Relaxed structures: BaCa3Pd

One point defect at a time was put into BaCa3Pd: Pd vacancy; Ba vacancy; B interstitial. The perfect cell has 40 atoms. Its lattice was held, and the atoms relaxed.

BaCa3Pd (Pm-3m), relaxed in PBEsol:
{"group": "Pm-3m", "cell": {"a": 5.71}, "sites": [["Ba", "1a", 0, 0, 0], ["Ca", "3c", 0, 0.5, 0.5], ["Pd", "1b", 0.5, 0.5, 0.5]]}

A neutral Pd vacancy in BaCa3Pd (Pm-3m), 40-atom cell, relaxed in r2SCAN:
{"group": "Pm-3m", "cell": {"a": 11.591}, "sites": [["Ba", "8g", 0.2513, 0.2513, 0.2513], ["Ca", "6e", 0, 0, 0.2535], ["Ca", "6f", 0.2502, 0.5, 0.5], ["Ca", "12h", 0, 0.2502, 0.5], ["Pd", "1b", 0.5, 0.5, 0.5], ["Pd", "3c", 0, 0.5, 0.5], ["Pd", "3d", 0, 0, 0.5]]}

A neutral Pd vacancy in BaCa3Pd (Pm-3m), 40-atom cell, relaxed in PBEsol:
{"group": "Pm-3m", "cell": {"a": 11.42}, "sites": [["Ba", "8g", 0.2511, 0.2511, 0.2511], ["Ca", "6e", 0, 0, 0.2525], ["Ca", "6f", 0.2503, 0.5, 0.5], ["Ca", "12h", 0, 0.2501, 0.5], ["Pd", "1b", 0.5, 0.5, 0.5], ["Pd", "3c", 0, 0.5, 0.5], ["Pd", "3d", 0, 0, 0.5]]}

A neutral Ba vacancy in BaCa3Pd (Pm-3m), 40-atom cell, relaxed in r2SCAN:
{"group": "Pm-3m", "cell": {"a": 11.591}, "sites": [["Ba", "1b", 0.5, 0.5, 0.5], ["Ba", "3c", 0, 0.5, 0.5], ["Ba", "3d", 0, 0, 0.5], ["Ca", "12i", 0, 0.2454, 0.2454], ["Ca", "12j", 0.2487, 0.2487, 0.5], ["Pd", "8g", 0.2495, 0.2495, 0.2495]]}

A neutral Ba vacancy in BaCa3Pd (Pm-3m), 40-atom cell, relaxed in PBEsol:
{"group": "Pm-3m", "cell": {"a": 11.42}, "sites": [["Ba", "1b", 0.5, 0.5, 0.5], ["Ba", "3c", 0, 0.5, 0.5], ["Ba", "3d", 0, 0, 0.5], ["Ca", "12i", 0, 0.2455, 0.2455], ["Ca", "12j", 0.2486, 0.2486, 0.5], ["Pd", "8g", 0.2496, 0.2496, 0.2496]]}

A neutral B interstitial in BaCa3Pd (Pm-3m), 40-atom cell, relaxed in r2SCAN:
{"group": "P4/mmm", "cell": {"a": 11.591, "c": 11.591}, "sites": [["B", "1a", 0, 0, 0], ["Ba", "2g", 0, 0, 0.2521], ["Ba", "2h", 0.5, 0.5, 0.266], ["Ba", "4i", 0, 0.5, 0.2353], ["Ca", "4l", 0, 0.2303, 0], ["Ca", "4m", 0, 0.256, 0.5], ["Ca", "4n", 0.262, 0.5, 0], ["Ca", "4o", 0.239, 0.5, 0.5], ["Ca", "8r", 0.2522, 0.2522, 0.2504], ["Pd", "4j", 0.2528, 0.2528, 0], ["Pd", "4k", 0.2502, 0.2502, 0.5]]}

A neutral B interstitial in BaCa3Pd (Pm-3m), 40-atom cell, relaxed in PBEsol:
{"group": "P4/mmm", "cell": {"a": 11.42, "c": 11.42}, "sites": [["B", "1a", 0, 0, 0], ["Ba", "2g", 0, 0, 0.2516], ["Ba", "2h", 0.5, 0.5, 0.2672], ["Ba", "4i", 0, 0.5, 0.2353], ["Ca", "4l", 0, 0.2316, 0], ["Ca", "4m", 0, 0.2557, 0.5], ["Ca", "4n", 0.2621, 0.5, 0], ["Ca", "4o", 0.2383, 0.5, 0.5], ["Ca", "8r", 0.2521, 0.2521, 0.2504], ["Pd", "4j", 0.2526, 0.2526, 0], ["Pd", "4k", 0.2503, 0.2503, 0.5]]}
